Relaxed structures: GeSi9

In GeSi9, a fraction x of the Ge atoms was replaced by Sn. Every composition used one cell of 20 atoms with 2 of these sites, and the atoms and the lattice relaxed.

SnGeSi18 (Cm), relaxed in PBEsol (VASP):
{"group": "Cm", "cell": {"a": 31.823, "b": 3.897, "c": 6.726, "beta": 94.12}, "sites": [["Ge", "2a", 0.0501, 0, 0.3508], ["Si", "2a", 0.0781, 0.5, 0.5119], ["Si", "2a", 0.0797, 0, 0.0418], ["Si", "2a", 0.1521, 0.5, 0.5477], ["Si", "2a", 0.1532, 0, 0.0543], ["Si", "2a", 0.1757, 0, 0.7252], ["Si", "2a", 0.1777, 0.5, 0.2257], ["Si", "2a", 0.2502, 0, 0.7507], ["Si", "2a", 0.2515, 0.5, 0.2503], ["Si", "2a", 0.2747, 0, 0.4257], ["Si", "2a", 0.2752, 0.5, 0.9241], ["Si", "2a", 0.3486, 0, 0.4502], ["Si", "2a", 0.3497, 0.5, 0.9494], ["Si", "2a", 0.3731, 0.5, 0.6219], ["Si", "2a", 0.3734, 0, 0.1266], ["Si", "2a", 0.4471, 0.5, 0.6453], ["Si", "2a", 0.4478, 0, 0.1522], ["Si", "2a", 0.469, 0, 0.8229], ["Si", "2a", 0.4736, 0.5, 0.3234], ["Sn", "2a", 0.0495, 0.5, 0.8499]]}
